Relaxed structures: PdO

In PdO, every O atom was replaced by S or Se. Each began in the structure of PdO, and the atoms and the lattice relaxed within its symmetry.

PdO (P42/mmc), relaxed in PBEsol (Quantum ESPRESSO):
{"group": "P4_2/mmc", "cell": {"a": 3.043, "c": 5.365}, "sites": [["O", "2e", 0, 0, 0.25], ["Pd", "2c", 0, 0.5, 0]]}

PdO (P42/mmc), relaxed in SCAN (VASP):
{"group": "P4_2/mmc", "cell": {"a": 3.047, "c": 5.346}, "sites": [["O", "2e", 0, 0, 0.25], ["Pd", "2c", 0, 0.5, 0]]}

PdS (P42/mmc), relaxed in PBEsol (Quantum ESPRESSO):
{"group": "P4_2/mmc", "cell": {"a": 3.48, "c": 6.101}, "sites": [["Pd", "2c", 0, 0.5, 0], ["S", "2e", 0, 0, 0.25]]}

PdSe (P42/mmc), relaxed in PBEsol (Quantum ESPRESSO):
{"group": "P4_2/mmc", "cell": {"a": 3.673, "c": 6.373}, "sites": [["Pd", "2c", 0, 0.5, 0], ["Se", "2e", 0, 0, 0.25]]}

PdSe (P42/mmc), relaxed in PBE (VASP):
{"group": "P4_2/mmc", "cell": {"a": 3.771, "c": 6.374}, "sites": [["Pd", "2c", 0, 0.5, 0], ["Se", "2e", 0, 0, 0.25]]}

PdSe (P42/mmc), relaxed in SCAN (VASP):
{"group": "P4_2/mmc", "cell": {"a": 3.665, "c": 6.414}, "sites": [["Pd", "2c", 0, 0.5, 0], ["Se", "2e", 0, 0, 0.25]]}
